Computed properties of GaAl4As4Bi (I-4m2)

GaAl4As4Bi was built from GaAl4As4Sb (I-4m2; itself made from AlAs by substitution) by replacing Sb by Bi.

The geometry is from r2SCAN (VASP, 450 eV cutoff) under symmetry constraints. Single-point runs followed with G0W0@HSE06 (VASP).

Computing times, on virtual CPUs of a shared AMD EPYC server
Method | k-points | One run
r2SCAN (VASP) | 7×7×7 | 4.9 min on 1 CPU
mBJ (VASP) | 7×7×7 | 41 min on 1 CPU
mBEEF (VASP) | 7×7×7 | 4.5 min on 2 CPUs
M08-SO (VASP) | 4×4×4 | 12 min on 8 CPUs
HSE06 (VASP) | 4×4×4 | 10 min on 8 CPUs
G0W0@HSE06 (VASP) | 2×2×2 | 8.6 min on 16 CPUs
evGW0@PBEsol (VASP) | 3×3×3 | 12 min on 16 CPUs
One run is the wall time to compute the 10-atom cell from scratch, at fixed geometry with those k-points, plus any analysis of its bands, orbitals and charges, which differs between methods.

The G0W0@HSE06 gap is rough, as its basis and k-mesh aren't fully converged. Spin-orbit coupling is left out of the properties listed below, though the crystal holds Bi. For the thermal conductivity, force constants were fitted to randomly displaced supercells, with k-meshes of their own, for the phonons' Boltzmann equation with three-phonon, four-phonon and isotope scattering. The crystal is perfect, ordered and at its 0 K volume, and conduction and scattering by electrons are left out. With r2SCAN or PBEsol, half of about 90 measured crystals came within a fifth and nine in ten within a factor of 2, not counting the softest and most anharmonic, for which no value is given. Where no program gave Born charges under r2SCAN, PBEsol's were used, which in eleven tests changed a value by up to 4%. A random alloy can conduct several times less than an ordered one, and tens of times less if its masses differ widely. A learned potential lacks long-range dipole forces, and is typically 10 to 25% from DFT.

The crystal is tetragonal (I-4m2). Its primitive cell in POSCAR format:
GaAl4As4Bi
1.0
0 -4.1054 0
-4.1054 0 0
2.0527 -2.0527 -14.5252
Al Ga As Bi
4 1 4 1
Direct
0.6913 0.3087 0.6173
0.0955 0.9045 0.8091
0.9045 0.0955 0.1909
0.3087 0.6913 0.3827
0.5 0.5 0
0.1433 0.3567 0.7134
0.548 0.952 0.904
0.952 0.548 0.096
0.3567 0.1433 0.2866
0.75 0.75 0.5

Band gap (eV): r2SCAN gives 0.82, G0W0@HSE06 gives 1.42
Formation energy (eV/atom): r2SCAN gives −0.431
Volume per atom (Å³): r2SCAN gives 24.48
Mean lattice thermal conductivity at 300 K (W/(m K)): r2SCAN gives 22.3

In r2SCAN the gap is indirect; the valence edge is mainly Bi p. The self-consistent evGW0@PBEsol in the program VASP gives a band gap of 1.22 eV. M08-SO typically makes a semiconductor's gap 1.7 eV too wide. The hybrid M08-SO in the program VASP disagrees on the band gap, giving 2.83 eV. PBEsol in the program VASP disagrees on the formation energy, giving −0.267 eV/atom.

At 0 K, r2SCAN finds no imaginary vibration at the zone centre.